Relaxed structures: Mg2MnSe3

In Mg2MnSe3, one Se atom in 18 (site 2 of 2) was replaced by Cl or Sb. All runs used one cell of 36 atoms, in which the atoms and the lattice relaxed.

Cl substituting for Se (site 2 of 2) in Mg2MnSe3 (C2/m), 1 in 18, spin-polarized, relaxed in PBEsol (VASP):
{"group": "C2/m", "cell": {"a": 12.676, "b": 11.44, "c": 10.843, "beta": 115.06}, "sites": [["Cl", "2d", 0, 0.5, 0.5], ["Mg", "8j", 0.0002, 0.1663, 0.2497], ["Mg", "8j", 0.1678, 0.3318, 0.084], ["Mg", "8j", 0.1718, 0.3275, 0.5861], ["Mn", "4i", 0.0021, 0.5, 0.7639], ["Mn", "4i", 0.1653, 0, 0.0821], ["Mn", "4i", 0.1657, 0, 0.5829], ["Se", "2b", 0, 0.5, 0], ["Se", "4g", 0, 0.1642, 0], ["Se", "4h", 0, 0.166, 0.5], ["Se", "4i", 0.1669, 0, 0.8328], ["Se", "4i", 0.17, 0, 0.3353], ["Se", "8j", 0.1633, 0.3398, 0.3344], ["Se", "8j", 0.1659, 0.3378, 0.8306]]}

Sb substituting for Se (site 2 of 2) in Mg2MnSe3 (C2/m), 1 in 18, spin-polarized, relaxed in PBEsol (VASP):
36
Lattice="5.7749 2.6992 5.7572 5.7749 2.6992 -5.7572 -0.0013 10.7993 0" pbc="T T T"
Se 5.766 5.426 -3.9
Se 5.766 10.773 -3.895
Mg 5.788 8.103 -3.829
Mg 5.85 13.494 -3.789
Mg 7.623 5.403 -1.968
Se 3.85 2.699 -1.86
Mg 3.834 5.397 -1.926
Se 3.849 8.099 -1.884
Se 7.708 8.124 -1.862
Mg 3.865 10.801 -1.926
Mg 7.685 10.794 -1.928
Se 7.707 13.471 -1.857
Mn 1.971 2.695 0
Mn 5.728 2.704 0
Se 1.918 5.404 0
Se 5.721 5.403 0
Sb 9.625 5.399 0
Mn 1.942 8.104 0
Mn 5.756 8.094 0
Mn 9.606 8.135 0
Se 1.977 10.795 0
Se 5.78 10.794 0
Se 9.624 10.798 0
Mn 9.642 13.461 0
Se 3.85 2.699 1.86
Mg 3.834 5.397 1.926
Se 3.849 8.099 1.884
Se 7.708 8.124 1.862
Mg 3.865 10.801 1.926
Mg 7.685 10.794 1.928
Se 7.707 13.471 1.857
Mg 7.623 5.403 1.968
Mg 5.788 8.103 3.829
Mg 5.85 13.494 3.789
Se 5.766 5.426 3.9
Se 5.766 10.773 3.895
